Relaxed structures: Ga2Al2SnO8

One point defect at a time was put into Ga2Al2SnO8: O vacancy (site 3 of 4); Al vacancy; Ga vacancy. The perfect cell has 39 atoms. Its lattice was held, and the atoms relaxed.

Ga2Al2SnO8 (C2/m), relaxed in r2SCAN+D3(BJ)-ATM:
{"group": "C2/m", "cell": {"a": 11.922, "b": 3.052, "c": 9.452, "beta": 123.17}, "sites": [["Al", "4i", 0.0344, 0.5, 0.7063], ["Ga", "4i", 0.2348, 0, 0.6317], ["O", "4i", 0.059, 0.5, 0.9082], ["O", "4i", 0.096, 0, 0.6825], ["O", "4i", 0.1415, 0.5, 0.4559], ["O", "4i", 0.1775, 0, 0.2256], ["Sn", "2a", 0, 0, 0]]}

A neutral O vacancy (site 3 of 4) in Ga2Al2SnO8 (C2/m), 39-atom cell, relaxed in r2SCAN:
38
Lattice="5.9801 4.5818 0.0593 -5.9801 4.5818 -0.0593 0.7236 4.5818 7.9323" pbc="T T T"
Sn -0.009 3.054 -0.001
Sn -0.009 6.109 -0.001
O -1.198 1.526 0.714
O -1.198 7.637 0.714
O -1.157 4.582 0.762
O 0.961 3.034 1.783
O 0.961 6.129 1.783
O 0.93 9.164 1.784
Al -1.962 7.638 2.311
Al -1.821 4.582 2.424
Al 4.018 6.107 2.37
O -2.777 6.086 2.52
O 3.146 4.582 2.551
O 3.204 7.66 2.579
Ga 1.197 4.582 2.923
Ga -4.718 6.092 2.859
Ga 1.262 7.654 2.919
O -0.702 7.649 3.601
O 5.278 6.097 3.66
O 1.419 6.121 4.316
O -4.562 7.624 4.257
O 1.426 9.164 4.323
Ga -0.519 6.13 4.989
Ga 5.462 7.615 5.048
Ga -0.52 9.164 4.996
O -2.449 6.112 5.394
O -2.453 9.164 5.379
O 3.532 7.633 5.453
Al 2.665 6.106 5.617
Al -3.315 7.639 5.558
Al 2.672 9.164 5.622
O -0.222 4.582 6.088
O -0.228 7.641 6.136
O -0.228 10.686 6.136
O 1.883 6.105 7.199
O 1.896 9.164 7.208
O 1.883 12.222 7.199
Sn 6.684 9.164 7.982

A neutral O vacancy (site 3 of 4) in Ga2Al2SnO8 (C2/m), 39-atom cell, relaxed in PBEsol:
38
Lattice="5.984 4.5987 0.0662 -5.984 4.5987 -0.0662 0.733 4.5987 7.9528" pbc="T T T"
Sn -0.01 3.066 0
Sn -0.01 6.131 0
O -1.207 1.534 0.708
O -1.207 7.664 0.708
O -1.161 4.599 0.762
O 0.965 3.046 1.79
O 0.965 6.151 1.79
O 0.927 9.197 1.79
Al -1.958 7.664 2.319
Al -1.804 4.599 2.445
Al 4.026 6.132 2.386
O -2.773 6.105 2.527
O 3.154 4.599 2.562
O 3.211 7.691 2.594
Ga 1.206 4.599 2.928
Ga -4.72 6.113 2.858
Ga 1.264 7.683 2.924
O -0.696 7.675 3.616
O 5.288 6.121 3.682
O 1.422 6.141 4.32
O -4.562 7.655 4.254
O 1.429 9.197 4.327
Ga -0.511 6.158 5.004
Ga -0.511 9.197 5.01
Ga 5.473 7.638 5.071
O -2.445 6.135 5.402
O -2.449 9.197 5.387
O 3.539 7.661 5.468
Al 2.67 6.128 5.629
Al -3.314 7.668 5.563
Al 2.678 9.197 5.632
O -0.217 4.599 6.096
O -0.224 7.671 6.152
O -0.224 10.724 6.152
O 1.896 6.128 7.224
O 1.911 9.197 7.232
O 1.896 12.267 7.224
Sn 6.693 9.197 8.008

A neutral O vacancy (site 3 of 4) in Ga2Al2SnO8 (C2/m), 39-atom cell, relaxed in r2SCAN+D3(BJ)-ATM:
38
Lattice="5.9607 4.5774 0.0551 -5.9607 4.5774 -0.0551 0.7159 4.5774 7.9181" pbc="T T T"
Sn -0.01 3.051 0
Sn -0.01 6.104 0
O -1.203 1.524 0.707
O -1.203 7.63 0.707
O -1.16 4.577 0.757
O 0.956 3.03 1.78
O 0.956 6.125 1.78
O 0.923 9.155 1.781
Al -1.963 7.632 2.304
Al -1.814 4.577 2.421
Al 3.998 6.1 2.359
O 3.128 4.577 2.545
O -2.77 6.078 2.519
O 3.191 7.654 2.574
Ga 1.18 4.577 2.921
Ga -4.705 6.085 2.859
Ga 1.255 7.647 2.914
O 5.257 6.091 3.648
O -0.704 7.641 3.592
O 1.412 6.117 4.31
O -4.549 7.615 4.255
O 1.42 9.155 4.316
Ga -0.518 6.125 4.977
Ga 5.443 7.607 5.032
Ga -0.52 9.155 4.984
O -2.44 6.106 5.386
O 3.52 7.626 5.441
O -2.446 9.155 5.372
Al 2.657 6.101 5.61
Al -3.304 7.631 5.554
Al 2.663 9.155 5.615
O -0.223 4.577 6.074
O -0.23 7.634 6.124
O -0.23 10.675 6.124
O 1.878 6.099 7.191
O 1.892 9.155 7.2
O 1.878 12.21 7.191
Sn 6.656 9.155 7.963

A neutral Al vacancy in Ga2Al2SnO8 (C2/m), 39-atom cell, spin-polarized, relaxed in r2SCAN:
38
Lattice="5.9801 4.5818 0.0593 -5.9801 4.5818 -0.0593 0.7236 4.5818 7.9323" pbc="T T T"
Sn 0.018 3.08 0.006
Sn 0.018 6.084 0.006
O -1.151 1.539 0.699
O -1.151 7.625 0.699
O -1.022 4.582 0.828
O 1.057 3.035 1.793
O 1.057 6.129 1.793
O 0.816 9.164 1.838
Al 4.06 6.103 2.34
Al -1.92 7.642 2.281
O -3.008 6.289 2.396
O 2.972 7.456 2.455
O 3.211 4.582 2.553
Ga -4.791 6.068 2.918
Ga 1.309 4.582 2.951
Ga 1.189 7.677 2.977
O -0.714 7.606 3.61
O -0.561 4.582 3.673
O 5.267 6.14 3.669
O -4.583 7.639 4.306
O 1.386 9.164 4.344
O 1.397 6.106 4.366
Ga -0.521 6.139 5.017
Ga -0.539 9.164 5.038
Ga 5.459 7.606 5.076
O -2.447 6.118 5.316
O 3.533 7.628 5.375
O -2.454 9.164 5.375
Al 2.671 6.112 5.617
Al -3.309 7.634 5.558
Al 2.698 9.164 5.572
O -0.275 4.582 6.136
O -0.243 7.647 6.155
O -0.243 10.68 6.155
O 1.904 6.116 7.205
O 1.961 9.164 7.17
O 1.904 12.211 7.205
Sn -5.238 9.164 7.868

A neutral Al vacancy in Ga2Al2SnO8 (C2/m), 39-atom cell, spin-polarized, relaxed in PBEsol:
38
Lattice="5.984 4.5987 0.0662 -5.984 4.5987 -0.0662 0.733 4.5987 7.9528" pbc="T T T"
Sn -5.968 4.599 -0.065
O -1.156 1.55 0.698
O -1.156 7.647 0.698
O -1.032 4.599 0.83
O 1.037 3.057 1.796
O 1.037 6.14 1.796
O 0.816 9.197 1.846
Al -1.926 7.666 2.295
Al 4.058 6.13 2.361
O -3.006 6.31 2.405
O 2.978 7.486 2.471
O 3.206 4.599 2.562
Ga -4.78 6.092 2.918
Ga 1.299 4.599 2.982
Ga 1.204 7.704 2.985
O -0.704 7.639 3.623
O -0.55 4.599 3.703
O 5.28 6.157 3.689
O -4.57 7.66 4.307
O 1.414 6.136 4.374
O 1.391 9.197 4.351
Ga -0.511 6.141 5.01
Ga -0.527 9.197 5.036
Ga 5.473 7.655 5.076
O -2.438 6.138 5.329
O 3.545 7.658 5.396
O -2.443 9.197 5.386
Al 2.689 6.135 5.631
Al -3.295 7.661 5.565
Al 2.708 9.197 5.58
O -0.281 4.599 6.177
O -0.244 7.67 6.163
O -0.244 10.725 6.163
O 1.926 6.136 7.231
O 1.969 9.197 7.19
O 1.926 12.259 7.231
Sn 0.752 7.683 7.94
Sn 0.752 10.712 7.94

A neutral Al vacancy in Ga2Al2SnO8 (C2/m), 39-atom cell, spin-polarized, relaxed in r2SCAN+D3(BJ)-ATM:
38
Lattice="5.9607 4.5774 0.0551 -5.9607 4.5774 -0.0551 0.7159 4.5774 7.9181" pbc="T T T"
Sn 0.017 3.076 0.007
Sn 0.017 6.079 0.007
O -1.156 1.537 0.692
O -1.156 7.618 0.692
O -1.027 4.577 0.83
O 1.055 3.029 1.789
O 1.055 6.126 1.789
O 0.809 9.155 1.835
Al 4.041 6.097 2.33
Al -1.919 7.635 2.275
O -2.993 6.273 2.396
O 3.196 4.577 2.546
O 2.968 7.46 2.452
Ga 1.298 4.577 2.946
Ga -4.776 6.062 2.919
Ga 1.185 7.671 2.974
O -0.715 7.599 3.603
O -0.57 4.577 3.657
O 5.246 6.133 3.658
O -4.569 7.631 4.302
O 1.38 9.155 4.338
O 1.391 6.101 4.357
Ga -0.523 6.133 5.003
Ga -0.54 9.155 5.027
Ga 5.438 7.599 5.058
O -2.441 6.112 5.31
O 3.519 7.62 5.365
O -2.448 9.155 5.368
Al 2.662 6.106 5.609
Al -3.299 7.626 5.554
Al 2.689 9.155 5.567
O -0.277 4.577 6.12
O -0.246 7.64 6.144
O -0.246 10.67 6.144
O 1.897 6.11 7.196
O 1.955 9.155 7.164
O 1.897 12.2 7.196
Sn -5.229 9.155 7.856

A neutral Ga vacancy in Ga2Al2SnO8 (C2/m), 39-atom cell, spin-polarized, relaxed in r2SCAN:
38
Lattice="5.9801 4.5818 0.0593 -5.9801 4.5818 -0.0593 0.7236 4.5818 7.9323" pbc="T T T"
Sn 0.031 6.109 0.042
O -1.178 4.556 0.711
O -1.178 7.662 0.711
O -1.035 1.527 0.844
O 1.166 3.194 1.633
O 1.166 9.024 1.633
O 0.931 6.109 1.839
Al -1.973 4.549 2.284
Al -1.973 7.669 2.284
Al 4.053 6.109 2.436
O 3.152 4.601 2.518
O -2.743 6.109 2.531
O 3.152 7.617 2.518
Ga 1.249 4.601 3.034
Ga 1.249 7.617 3.034
O -0.735 4.592 3.571
O -0.735 7.626 3.571
O 5.136 6.109 3.791
O 1.413 6.109 4.356
O -4.62 7.857 4.355
O 1.36 8.943 4.414
Ga -0.572 6.109 4.968
Ga 5.49 7.587 5.028
Ga -0.49 9.213 4.969
O -2.518 6.109 5.296
O -2.422 9.164 5.414
O 3.558 7.636 5.473
Al -3.333 7.665 5.538
Al 2.71 6.109 5.607
Al 2.648 9.135 5.597
O -0.342 4.608 6.139
O -0.342 7.61 6.139
O -0.147 10.691 6.18
O 1.872 6.109 7.169
O 1.926 9.152 7.232
O 1.926 12.23 7.232
Sn 0.684 4.582 7.843
Sn 0.684 7.637 7.843

A neutral Ga vacancy in Ga2Al2SnO8 (C2/m), 39-atom cell, spin-polarized, relaxed in PBEsol:
38
Lattice="5.984 4.5987 0.0662 -5.984 4.5987 -0.0662 0.733 4.5987 7.9528" pbc="T T T"
Sn -0.003 6.132 0.047
O -1.196 4.569 0.707
O -1.196 7.694 0.707
O -1.066 1.533 0.819
O 1.177 3.233 1.637
O 1.177 9.03 1.637
O 0.942 6.132 1.829
Al -2.004 4.594 2.293
Al -2.004 7.67 2.293
Al 4.063 6.132 2.441
O -2.778 6.132 2.515
O 3.167 4.62 2.557
O 3.167 7.643 2.557
Ga 1.242 4.604 3.003
Ga 1.242 7.659 3.003
O -0.734 4.603 3.588
O -0.734 7.66 3.588
O 5.137 6.132 3.821
O 1.419 6.132 4.347
O -4.614 7.887 4.355
O 1.37 8.975 4.421
Ga -0.545 6.132 4.972
Ga 5.494 7.631 5.038
Ga -0.49 9.231 4.972
O -2.488 6.132 5.335
O -2.413 9.195 5.442
Al -3.319 7.684 5.55
O 3.571 7.667 5.508
Al 2.711 6.132 5.612
Al 2.665 9.178 5.616
O -0.297 4.62 6.157
O -0.297 7.643 6.157
O -0.145 10.73 6.179
O 1.895 6.132 7.194
O 1.922 9.209 7.242
O 1.922 12.252 7.242
Sn 0.724 4.598 7.905
Sn 0.724 7.665 7.905

A neutral Ga vacancy in Ga2Al2SnO8 (C2/m), 39-atom cell, spin-polarized, relaxed in r2SCAN+D3(BJ)-ATM:
38
Lattice="5.9607 4.5774 0.0551 -5.9607 4.5774 -0.0551 0.7159 4.5774 7.9181" pbc="T T T"
Sn 0.033 6.103 0.042
O -1.18 4.553 0.707
O -1.18 7.653 0.707
O -1.042 1.526 0.835
O 1.159 3.184 1.636
O 1.159 9.022 1.636
O 0.925 6.103 1.837
Al -1.976 4.546 2.277
Al -1.976 7.661 2.277
Al 4.036 6.103 2.424
O 3.136 4.597 2.509
O -2.749 6.103 2.53
O 3.136 7.609 2.509
Ga 1.24 4.596 3.03
Ga 1.24 7.61 3.03
O -0.739 4.588 3.562
O -0.739 7.618 3.562
O 5.123 6.103 3.773
O 1.405 6.103 4.351
O -4.605 7.849 4.351
O 1.356 8.935 4.406
Ga -0.573 6.103 4.959
Ga 5.471 7.579 5.012
Ga -0.49 9.205 4.957
O -2.511 6.103 5.291
O -2.413 9.157 5.407
O 3.547 7.627 5.462
Al -3.32 7.657 5.535
Al 2.7 6.103 5.599
Al 2.641 9.126 5.59
O -0.345 4.603 6.127
O -0.345 7.603 6.127
O -0.146 10.681 6.167
O 1.868 6.103 7.162
O 1.924 9.141 7.225
O 1.924 12.22 7.225
Sn 0.676 4.577 7.831
Sn 0.676 7.629 7.831
